Relaxed structures: Zr10AlGaSn6

The amount of Hf in Zr10AlGaSn6 was varied, by putting it in place of one Zr atom (site 2 of 3) in cells of 36 and 18 atoms. In each cell the atoms and the lattice relaxed.

Zr10AlGaSn6 (P-31m), relaxed in PBE (CP2K):
{"group": "P-31m", "cell": {"a": 8.764, "c": 5.933}, "sites": [["Al", "1a", 0, 0, 0], ["Ga", "1b", 0, 0, 0.5], ["Sn", "6k", 0, 0.3868, 0.751], ["Zr", "2c", "1/3", "2/3", 0], ["Zr", "2d", "1/3", "2/3", 0.5], ["Zr", "6k", 0, 0.2671, 0.2519]]}

Hf substituting for Zr (site 2 of 3) in Zr10AlGaSn6 (P-31m), 5% Hf, relaxed in r2SCAN (VASP):
{"group": "P312", "cell": {"a": 8.702, "c": 11.769}, "sites": [["Al", "1a", 0, 0, 0], ["Al", "1b", 0, 0, 0.5], ["Ga", "2g", 0, 0, 0.2497], ["Hf", "1c", "1/3", "2/3", 0], ["Sn", "6l", 0, 0.3874, 0.3758], ["Sn", "6l", 0.0007, 0.388, 0.8762], ["Zr", "1d", "1/3", "2/3", 0.5], ["Zr", "1e", "2/3", "1/3", 0], ["Zr", "1f", "2/3", "1/3", 0.5], ["Zr", "2h", "1/3", "2/3", 0.2497], ["Zr", "2i", "2/3", "1/3", 0.2499], ["Zr", "6l", 0, 0.2673, 0.6265], ["Zr", "6l", 0.0001, 0.2675, 0.1261]]}

Hf substituting for Zr (site 2 of 3) in Zr10AlGaSn6 (P-31m), 5% Hf, relaxed in PBEsol (GPAW):
{"group": "P312", "cell": {"a": 8.61, "c": 11.632}, "sites": [["Al", "1a", 0, 0, 0], ["Al", "1b", 0, 0, 0.5], ["Ga", "2g", 0, 0, 0.25], ["Hf", "1c", "1/3", "2/3", 0], ["Sn", "6l", 0, 0.3859, 0.3759], ["Sn", "6l", 0.0004, 0.3865, 0.876], ["Zr", "1d", "1/3", "2/3", 0.5], ["Zr", "1e", "2/3", "1/3", 0], ["Zr", "1f", "2/3", "1/3", 0.5], ["Zr", "2h", "1/3", "2/3", 0.2501], ["Zr", "2i", "2/3", "1/3", 0.25], ["Zr", "6l", 0, 0.2696, 0.6265], ["Zr", "6l", 0.0001, 0.2694, 0.1264]]}

Hf substituting for Zr (site 2 of 3) in Zr10AlGaSn6 (P-31m), 5% Hf, relaxed in PBE (CP2K):
{"group": "P312", "cell": {"a": 8.761, "c": 11.856}, "sites": [["Al", "1a", 0, 0, 0], ["Al", "1b", 0, 0, 0.5], ["Ga", "2g", 0, 0, 0.2489], ["Hf", "1c", "1/3", "2/3", 0], ["Sn", "6l", 0.0001, 0.3869, 0.3757], ["Sn", "6l", 0.0005, 0.3873, 0.8757], ["Zr", "1d", "1/3", "2/3", 0.5], ["Zr", "1e", "2/3", "1/3", 0], ["Zr", "1f", "2/3", "1/3", 0.5], ["Zr", "2h", "1/3", "2/3", 0.2499], ["Zr", "2i", "2/3", "1/3", 0.25], ["Zr", "6l", 0.0001, 0.2678, 0.1258], ["Zr", "6l", 0.2674, 0, 0.6264]]}

Hf substituting for Zr (site 2 of 3) in Zr10AlGaSn6 (P-31m), 10% Hf, relaxed in r2SCAN (VASP):
{"group": "P312", "cell": {"a": 8.691, "c": 5.888}, "sites": [["Al", "1a", 0, 0, 0], ["Ga", "1b", 0, 0, 0.5], ["Hf", "1c", "1/3", "2/3", 0], ["Sn", "6l", 0.0009, 0.3881, 0.7524], ["Zr", "1d", "1/3", "2/3", 0.5], ["Zr", "1e", "2/3", "1/3", 0], ["Zr", "1f", "2/3", "1/3", 0.5], ["Zr", "6l", 0, 0.2667, 0.2527]]}

Hf substituting for Zr (site 2 of 3) in Zr10AlGaSn6 (P-31m), 10% Hf, relaxed in PBEsol (GPAW):
{"group": "P312", "cell": {"a": 8.601, "c": 5.821}, "sites": [["Al", "1a", 0, 0, 0], ["Ga", "1b", 0, 0, 0.5], ["Hf", "1c", "1/3", "2/3", 0], ["Sn", "6l", 0.0005, 0.3865, 0.7521], ["Zr", "1d", "1/3", "2/3", 0.5], ["Zr", "1e", "2/3", "1/3", 0], ["Zr", "1f", "2/3", "1/3", 0.5], ["Zr", "6l", 0.0001, 0.2688, 0.2531]]}

Hf substituting for Zr (site 2 of 3) in Zr10AlGaSn6 (P-31m), 10% Hf, relaxed in PBE (CP2K):
{"group": "P312", "cell": {"a": 8.754, "c": 5.928}, "sites": [["Al", "1a", 0, 0, 0], ["Ga", "1b", 0, 0, 0.5], ["Hf", "1c", "1/3", "2/3", 0], ["Sn", "6l", 0.0006, 0.3873, 0.7518], ["Zr", "1d", "1/3", "2/3", 0.5], ["Zr", "1e", "2/3", "1/3", 0], ["Zr", "1f", "2/3", "1/3", 0.5], ["Zr", "6l", 0.0001, 0.2671, 0.2523]]}
